Relaxed structures: Ba2Ag4Sn2SeS5Te2

In Ba2Ag4Sn2SeS5Te2, every Ag atom was replaced by Li, Na, Cu or Au. Each began in the structure of Ba2Ag4Sn2SeS5Te2, and the atoms and the lattice relaxed within its symmetry.

Ba2Au4Sn2SeS5Te2 (P1), held on the lattice of Ba2Ag4Sn2SeS5Te2, relaxed in PBEsol (VASP):
16
Lattice="-3.5751 2.9587 5.3014 3.9806 -3.2489 5.2789 5.2817 6.3852 -0.0047" pbc="T T T"
S 1.775 2.425 2.277
Sn -0.634 2.644 2.537
S 5.159 5.062 2.83
Ba 1.93 5.705 2.772
Te -1.606 1.472 4.836
Te 4.71 1.565 4.851
Au 3.925 -3.175 5.189
Au -1.609 5.074 5.215
Au 4.731 5.146 5.171
Au 2.708 3.149 5.285
Se 2.124 -1.661 5.822
S 1.027 4.616 5.915
S 4.547 5.446 7.554
Sn 2.138 5.656 7.833
Ba -0.476 2.379 7.986
S 2.755 1.752 8.16
